Computed properties of Ti4RuRh (P4/mmm)

Ti4RuRh was derived from Ti4FeRh (P4/mmm) by replacing Fe by Ru.

We optimised the atoms and lattice with plane-wave r2SCAN in VASP, keeping the symmetry. We then ran the hybrid HSE06 (VASP) and all-electron AM05+SOC (Elk) on the result. For comparison we relaxed it with PBEsol (VASP).

Computing times, on virtual CPUs of a shared Intel Xeon server
Method | k-points | One run
r2SCAN (VASP) | 12×12×4 | not given
PBEsol (VASP) | 12×12×4 | not given
AM05+SOC (Elk) | 12×12×4 | 30 min on 8 CPUs
MS2 (VASP) | 12×12×4 | not given
OFR2 (VASP) | 12×12×4 | not given
HSE06 (VASP) | 10×10×4 | not given
One run is the wall time to compute the 6-atom cell from scratch, at fixed geometry with those k-points, plus any analysis of its bands, orbitals and charges, which differs between methods. HSE06 (VASP) takes its exact exchange from every second k-point along each axis.

Optical values are for the mean permittivity over polarisations, from direct transitions, broadened by 0.1 eV or more, and lack excitons, local fields and phonons. They have a k-mesh of their own (24×24×8), which can leave them a few per cent off. Free electrons have Gaussian fillings of 0.2 eV here, and an assumed damping of 0.1 eV. In tests on known metals, the reflectance of orange or red light was typically 5 points off, but up to 30 in coloured ones such as copper and gold. In tests on known crystals, the index and extinction at 193 nm were typically 0.1 off, and at times 0.6. HSE06 tends to make a metal's bands too wide and its moments too large, so a GGA is often nearer to measurement. The density of states is a broadened average over interpolated bands, and can be 20% or more from the value at the Fermi level itself.

The crystal is tetragonal, P4/mmm (No. 123), with a = 3.071 Å, c = 9.699 Å. Its sites are Ti 2g (0, 0, 0.339), 2h (1/2, 1/2, 0.156); Ru 1a (0, 0, 0); Rh 1d (1/2, 1/2, 1/2).

Property | r2SCAN | HSE06 | PBEsol | AM05+SOC
Formation energy (eV/atom) | −0.623 | n/a | −0.576 | n/a
Volume per atom (Å³) | 15.24 | n/a | 14.80 | n/a
Reflectance at 589 nm (%) | 59.7 | n/a | 61.8 | n/a
Refractive index at 589 nm | 4.27 | n/a | 4.22 | n/a
Extinction coefficient at 193 nm | 2.60 | n/a | 2.61 | n/a
Density of states at E_F (states/eV per atom) | 0.71 | 0.48 | 0.75 | 0.80

It has no band gap in r2SCAN, and the states at the Fermi level are mainly Ti d. It has none in HSE06 either.

At 0 K, the machine-learned potential SevenNet-0 finds it unstable, with imaginary vibration in a supercell of 24 atoms (down to 34i cm⁻¹).